Relaxed structures: TiSi4C5

Biaxial strain was applied to TiSi4C5 in the (11-20) plane. Positive strain is tensile. Indices refer to the conventional cell of the ordered crystal (R3m). The atoms and the rest of the lattice relaxed, so that the only stress is the imposed one.

TiSi4C5 (R3m), -2.4% biaxial strain in the (11-20) plane, relaxed in PBE (VASP):
{"group": "Cm", "cell": {"a": 5.292, "b": 3.168, "c": 12.793, "beta": 97.93}, "sites": [["C", "2a", 0.091, 0.5, 0.7998], ["C", "2a", 0.1445, 0, 0.4114], ["C", "2a", 0.3664, 0.5, 0.6053], ["C", "2a", 0.4006, 0, 0.1878], ["C", "2a", 0.4951, 0.5, 0.9951], ["Si", "2a", 0.0491, 0, 0.1436], ["Si", "2a", 0.1428, 0.5, 0.948], ["Si", "2a", 0.1871, 0, 0.5578], ["Si", "2a", 0.4123, 0.5, 0.7531], ["Ti", "2a", 0.461, 0, 0.3482]]}

TiSi4C5 (R3m), -1.2% biaxial strain in the (11-20) plane, relaxed in PBE (VASP):
{"group": "Cm", "cell": {"a": 5.357, "b": 3.148, "c": 12.951, "beta": 97.93}, "sites": [["C", "2a", 0.096, 0.5, 0.7999], ["C", "2a", 0.1405, 0, 0.4119], ["C", "2a", 0.3676, 0.5, 0.6057], ["C", "2a", 0.3981, 0, 0.188], ["C", "2a", 0.497, 0.5, 0.9951], ["Si", "2a", 0.0483, 0, 0.143], ["Si", "2a", 0.1464, 0.5, 0.9476], ["Si", "2a", 0.1865, 0, 0.5578], ["Si", "2a", 0.4153, 0.5, 0.7529], ["Ti", "2a", 0.4544, 0, 0.3481]]}

TiSi4C5 (R3m), +1.2% biaxial strain in the (11-20) plane, relaxed in PBE (VASP):
{"group": "Cm", "cell": {"a": 5.487, "b": 3.116, "c": 13.265, "beta": 97.93}, "sites": [["C", "2a", 0.0007, 0, 0.0051], ["C", "2a", 0.1057, 0.5, 0.8119], ["C", "2a", 0.1305, 0, 0.3939], ["C", "2a", 0.3648, 0.5, 0.5872], ["C", "2a", 0.3969, 0, 0.1999], ["Si", "2a", 0.0806, 0, 0.2474], ["Si", "2a", 0.3144, 0.5, 0.4421], ["Si", "2a", 0.3488, 0, 0.0529], ["Si", "2a", 0.4531, 0.5, 0.8579], ["Ti", "2a", 0.0545, 0.5, 0.6518]]}

TiSi4C5 (R3m), +2.4% biaxial strain in the (11-20) plane, relaxed in PBE (VASP):
{"group": "Cm", "cell": {"a": 5.552, "b": 3.104, "c": 13.422, "beta": 97.93}, "sites": [["C", "2a", 0, 0, 0.0052], ["C", "2a", 0.107, 0.5, 0.8119], ["C", "2a", 0.1298, 0, 0.3937], ["C", "2a", 0.3665, 0.5, 0.5868], ["C", "2a", 0.3944, 0, 0.1999], ["Si", "2a", 0.0792, 0, 0.2475], ["Si", "2a", 0.3146, 0.5, 0.442], ["Si", "2a", 0.3473, 0, 0.0531], ["Si", "2a", 0.4537, 0.5, 0.8582], ["Ti", "2a", 0.0576, 0.5, 0.6516]]}

TiSi4C5 (R3m), +2.4% biaxial strain in the (11-20) plane, other dimensions held, relaxed in PBE (VASP):
{"group": "Cm", "cell": {"a": 5.552, "b": 3.13, "c": 13.422, "beta": 97.93}, "sites": [["C", "2a", 0.0005, 0, 0.0052], ["C", "2a", 0.1062, 0.5, 0.8118], ["C", "2a", 0.1302, 0, 0.3938], ["C", "2a", 0.3654, 0.5, 0.5871], ["C", "2a", 0.396, 0, 0.2], ["Si", "2a", 0.08, 0, 0.2475], ["Si", "2a", 0.3144, 0.5, 0.4421], ["Si", "2a", 0.3483, 0, 0.053], ["Si", "2a", 0.4535, 0.5, 0.858], ["Ti", "2a", 0.0556, 0.5, 0.6514]]}
